Trigonal Hg2GaAlO4 from first principles

Hg2GaAlO4 was derived from Cu2GaAlO4 (P-3m1; itself made from CuGaO2 by substitution) by replacing Cu by Hg.

Method
PBEsol: plane-wave DFT (VASP), gave the structure
MACE-MPA-0: machine-learned potential, relaxed for itself

Computing times, on virtual CPUs of a shared server
Method | k-points | One run
PBEsol (VASP) | 14×14×3 | 2.6 min on 1 CPU
SCAN (VASP) | 14×14×3 | 7.2 min on 4 CPUs
MACE-MPA-0 | n/a | under 1 s on 1 CPU
One run is the wall time to compute the 8-atom cell from scratch, at fixed geometry with those k-points, plus any analysis of its bands, orbitals and charges, which differs between methods.

A machine-learned potential finds that this structure, once disturbed, distorts and gains at least 9 meV per atom. The density of states is a broadened average over interpolated bands, and can be 20% or more from the value at the Fermi level itself.

Properties
Formation energy (eV/atom): PBEsol gives −1.573, MACE-MPA-0 gives −1.603
Volume per atom (Å³): PBEsol gives 12.59, MACE-MPA-0 gives 13.23
Bulk modulus (GPa): MACE-MPA-0 gives 124
Density of states at E_F (states/eV per atom): PBEsol gives 0.47

It has no band gap in PBEsol. With 19×19×4 k-points in place of 14×14×3, PBEsol gives a density of states at E_F of 0.43 states/eV per atom.

Stability
At 0 K, MACE-MPA-0 finds it unstable, with imaginary vibration at the zone centre (down to 93i cm⁻¹).

Structure
data_Hg2GaAlO4
_symmetry_space_group_name_H-M 'P-3m1'
_symmetry_Int_Tables_number 164
_cell_length_a 2.951
_cell_length_b 2.951
_cell_length_c 13.349
_cell_angle_alpha 90
_cell_angle_beta 90
_cell_angle_gamma 120
loop_
_atom_site_label
_atom_site_fract_x
_atom_site_fract_y
_atom_site_fract_z
O1 0.3333 0.6667 0.4236
O2 0.3333 0.6667 0.07
Al1 0 0 0
Hg1 0.3333 0.6667 0.2472
Ga1 0 0 0.5